Relaxed structures: Bi2Sb2Se3Te3

In Bi2Sb2Se3Te3, every Bi atom was replaced by Sc, Ga or In. Each began in the structure of Bi2Sb2Se3Te3, and the atoms and the lattice relaxed within its symmetry.

Sc2Sb2Se3Te3 (R3m), relaxed in LDA (CP2K):
{"group": "R3m", "cell": {"a": 3.998, "c": 57.443}, "sites": [["Sb", "3a", 0, 0, 0.3004], ["Sb", "3a", 0, 0, 0.804], ["Sc", "3a", 0, 0, 0.2], ["Sc", "3a", 0, 0, 0.6959], ["Se", "3a", 0, 0, 0.003], ["Se", "3a", 0, 0, 0.5062], ["Se", "3a", 0, 0, 0.8895], ["Te", "3a", 0, 0, 0.1067], ["Te", "3a", 0, 0, 0.3911], ["Te", "3a", 0, 0, 0.6032]]}

In2Sb2Se3Te3 (R3m), relaxed in LDA (CP2K):
{"group": "R3m", "cell": {"a": 4.109, "c": 56.656}, "sites": [["In", "3a", 0, 0, 0.2005], ["In", "3a", 0, 0, 0.6962], ["Sb", "3a", 0, 0, 0.301], ["Sb", "3a", 0, 0, 0.8053], ["Se", "3a", 0, 0, 0.0002], ["Se", "3a", 0, 0, 0.5044], ["Se", "3a", 0, 0, 0.8903], ["Te", "3a", 0, 0, 0.108], ["Te", "3a", 0, 0, 0.3905], ["Te", "3a", 0, 0, 0.6037]]}

In2Sb2Se3Te3 (Cm), held on the lattice of Bi2Sb2Se3Te3, relaxed in PBE+D3(BJ) (VASP):
{"group": "Cm", "cell": {"a": 7.287, "b": 4.207, "c": 19.573, "beta": 97.12}, "sites": [["In", "2a", 0.3003, 0.5, 0.4005], ["In", "2a", 0.3037, 0, 0.9116], ["Sb", "2a", 0.1945, 0, 0.5834], ["Sb", "2a", 0.1982, 0.5, 0.0946], ["Se", "2a", 0.1115, 0, 0.3341], ["Se", "2a", 0.4963, 0, 0.4889], ["Se", "2a", 0.4999, 0.5, 0.9997], ["Te", "2a", 0.1104, 0.5, 0.8314], ["Te", "2a", 0.3907, 0.5, 0.6723], ["Te", "2a", 0.3945, 0, 0.1835]]}

In2Sb2Se3Te3 (Cm), held on the lattice of Bi2Sb2Se3Te3, relaxed in LDA (CP2K):
{"group": "Cm", "cell": {"a": 7.255, "b": 4.191, "c": 19.419, "beta": 97.18}, "sites": [["In", "2a", 0.2998, 0.5, 0.3996], ["In", "2a", 0.3044, 0, 0.9136], ["Sb", "2a", 0.1939, 0, 0.5812], ["Sb", "2a", 0.1986, 0.5, 0.0956], ["Se", "2a", 0.0002, 0, 0.0005], ["Se", "2a", 0.1112, 0, 0.334], ["Se", "2a", 0.4957, 0, 0.4865], ["Te", "2a", 0.1113, 0.5, 0.8345], ["Te", "2a", 0.3902, 0.5, 0.6699], ["Te", "2a", 0.3949, 0, 0.1844]]}
